Computed properties of HfVTi2N4 (Cmmm)

HfVTi2N4 was derived from HfZrTi2N4 (Cmmm; itself made from HfN by substitution) by replacing Zr by V.

We optimised the atoms and lattice with plane-wave r2SCAN in our DFT code, keeping the symmetry. We then ran the hybrid HSE06 (our DFT code) on the result. For comparison we relaxed it with PBEsol (our DFT code) and the machine-learned potential PET-OMAD-S.

Computing times, on virtual CPUs of a shared AMD EPYC server
Method | k-points | One run
r2SCAN (our DFT code) | 7×7×12 | 32 s on 1 CPU
r2SCAN (GPAW) | 7×7×12 | not given
PBEsol (our DFT code) | 7×7×12 | 23 s on 1 CPU
rSCAN (VASP) | 7×7×12 | not given
TM (VASP) | 7×7×12 | not given
HSE06 (our DFT code) | 6×6×10 | 97 s on 4 CPUs
HISS (our DFT code) | 6×6×10 | 61 s on 4 CPUs
PET-OMAD-S | n/a | under 1 s on 1 CPU
One run is the wall time to compute the 8-atom cell from scratch, at fixed geometry with those k-points, plus any analysis of its bands, orbitals and charges, which differs between methods.

Bulk HfVTi2N4 was computed without spin, since parallel spins gain little or nothing in it. At its relaxed geometry under PBEsol, an antiparallel start keeps its moments and ends about 5 meV per magnetic atom lower, which may be the k-mesh's error, so whether it is magnetic is left open. HSE06 tends to make a metal's bands too wide and its moments too large, so a GGA is often nearer to measurement. The density of states is a broadened average over interpolated bands, and can be 20% or more from the value at the Fermi level itself. A review of the runs doubts the density of states from HSE06 (our DFT code) and HISS (our DFT code), as the k-mesh, or the interpolation on it, may be too coarse.

Property | Method and value
Formation energy (eV/atom) | r2SCAN gives −1.716, PBEsol gives −1.699, PET-OMAD-S gives −1.728
Volume per atom (Å³) | r2SCAN gives 9.84, PBEsol gives 9.64, PET-OMAD-S gives 9.61
Bulk modulus (GPa) | PBEsol gives 297, PET-OMAD-S gives 260
Density of states at E_F (states/eV per atom) | r2SCAN gives 0.45, HSE06 gives 0.35, PBEsol gives 0.45
Shear modulus (GPa) | PBEsol gives 191, PET-OMAD-S gives 156
Debye temperature from elasticity (K) | PBEsol gives 748, PET-OMAD-S gives 676

It has no band gap in r2SCAN, and the states at the Fermi level are mainly V d and Ti d. It has none in HSE06 or HISS either.

At 0 K, PBEsol finds an imaginary vibration in a supercell of 128 atoms, which may only come from too few k-points.

{"space_group": "Cmmm (No. 65)", "abc_angstrom": [6.028, 8.569, 3.049], "angles": [90, 90, 90], "sites": [["N", "4i", 0, 0.2462, 0], ["N", "4h", 0.2419, 0, 0.5], ["Ti", "4f", 0.25, 0.25, 0.5], ["V", "2a", 0, 0, 0], ["Hf", "2b", 0, 0.5, 0]]}